Relaxed structures: Au2InSnSb2

One point defect at a time was put into Au2InSnSb2: Au-on-Sn antisite; Sb vacancy (10-fold site). The perfect cell has 24 atoms. Its lattice was held, and the atoms relaxed.

A neutral Au-on-Sn antisite in Au2InSnSb2 (R3m), 24-atom cell, relaxed in PBE (VASP):
{"group": "R3m", "cell": {"a": 9.819, "c": 22.657}, "sites": [["Au", "3a", 0, 0, 0.0023], ["Au", "3a", 0, 0, 0.3355], ["Au", "3a", 0, 0, 0.5019], ["Au", "9b", 0.0056, 0.5028, 0.5033], ["Au", "9b", 0.1727, 0.3454, 0.3344], ["In", "3a", 0, 0, 0.1299], ["In", "9b", 0.0149, 0.5074, 0.1251], ["Sb", "3a", 0, 0, 0.6301], ["Sb", "3a", 0, 0, 0.8724], ["Sb", "9b", 0.1669, 0.3338, 0.2045], ["Sb", "9b", 0.1724, 0.3449, 0.9652], ["Sn", "9b", 0.1683, 0.3365, 0.71]]}

A neutral Sb vacancy (10-fold site) in Au2InSnSb2 (R3m), 24-atom cell, relaxed in PBE (VASP):
{"group": "R3m", "cell": {"a": 9.819, "c": 22.657}, "sites": [["Au", "3a", 0, 0, 0.0027], ["Au", "3a", 0, 0, 0.5065], ["Au", "9b", 0.0003, 0.5002, 0.4976], ["Au", "9b", 0.0211, 0.5105, 0.9999], ["In", "3a", 0, 0, 0.1284], ["In", "9b", 0.1773, 0.3546, 0.4638], ["Sb", "3a", 0, 0, 0.6351], ["Sb", "9b", 0.0003, 0.5002, 0.8698], ["Sb", "9b", 0.0122, 0.5061, 0.6231], ["Sn", "3a", 0, 0, 0.3814], ["Sn", "9b", 0.0018, 0.5009, 0.371]]}
